Relaxed structures: Cu2SeTe

Sheets with different numbers of (001) layers were taken from layered Cu2SeTe, stacked as in the bulk. Indices refer to the conventional cell of the ordered crystal (Pmm2). Each sheet stands free in vacuum, and its atoms and in-plane lattice relaxed.

A sheet of Cu2SeTe (Pmm2), 1 layer, relaxed in PBE+D3(BJ):
4
Lattice="3.9123 0 0 0 3.0676 0 0 0 16.7045" pbc="T T F"
Te 0 0 6.477
Cu 1.956 0 8.195
Cu 0 1.534 8.841
Se 1.956 1.534 10.216

A sheet of Cu2SeTe (Pmm2), 2 layers, relaxed in PBE+D3(BJ):
8
Lattice="3.9277 0 0 0 3.0514 0 0 0 23.1147" pbc="T T F"
Te 0 0 6.439
Cu 1.964 0 8.149
Cu 0 1.526 8.808
Se 1.964 1.526 10.171
Te 0 0 12.933
Cu 1.964 0 14.632
Cu 0 1.526 15.296
Se 1.964 1.526 16.671

A sheet of Cu2SeTe (Pmm2), 3 layers, relaxed in PBE+D3(BJ):
12
Lattice="3.9344 0 0 0 3.0519 0 0 0 29.525" pbc="T T F"
Te 0 0 6.423
Cu 1.967 0 8.131
Cu 0 1.526 8.791
Se 1.967 1.526 10.151
Te 0 0 12.904
Cu 1.967 0 14.593
Cu 0 1.526 15.254
Se 1.967 1.526 16.623
Te 0 0 19.363
Cu 1.967 0 21.058
Cu 0 1.526 21.723
Se 1.967 1.526 23.096
